Computed properties of As4PI (Aem2)

This crystal was modelled from Bi4PI (Pc; itself made from Bi2Se by substitution) by replacing Bi by As.

How was it computed?
PBE+D3(BJ): plane-wave DFT (VASP), gave the structure
rSCAN: meta-GGA DFT (VASP), at the PBE+D3(BJ) geometry

Computing times, on virtual CPUs of a shared server
Method | k-points | One run
PBE+D3(BJ) (VASP) | 8×3×8 | 4.8 min on 1 CPU
rSCAN (VASP) | 8×3×8 | 2.3 min on 8 CPUs
One run is the wall time to compute the 12-atom cell from scratch, at fixed geometry with those k-points, plus any analysis of its bands, orbitals and charges, which differs between methods.

A machine-learned potential finds that this structure, once disturbed, distorts and gains at least 19 meV per atom. The density of states is a broadened average over interpolated bands, and can be 20% or more from the value at the Fermi level itself. The formation energy's elemental references include the I2 molecule and orthorhombic P.

Where are the atoms?
The crystal is orthorhombic (Aem2). Its primitive cell in fractional coordinates:
a, b, c = 7.147, 11.066, 3.783 Å; α, β, γ = 90°, 105.35°, 90°
P 0.2837 0.6654 0.7252
P 0.2837 0.3346 0.2252
I 0.6861 0.1819 0.9264
I 0.6861 0.8181 0.4264
As 0.0549 0.1325 0.6108
As 0.0733 0.6347 0.12
As 0.0733 0.3653 0.62
As 0.0549 0.8675 0.1108
As 0.3088 0.1218 0.2378
As 0.5932 0.5762 0.8799
As 0.5932 0.4238 0.3799
As 0.3088 0.8782 0.7378

What is known of its stability?
In PBE+D3(BJ) it is unstable against its elements.

What does the calculation predict?
Formation energy (eV/atom): PBE+D3(BJ) gives 0.026
Volume per atom (Å³): PBE+D3(BJ) gives 24.04
Density of states within 0.4 eV of E_F (states/eV per atom): PBE+D3(BJ) gives 0.26, rSCAN gives 0.22

It has no band gap in PBE+D3(BJ), and the states at the Fermi level are mainly As p and I p.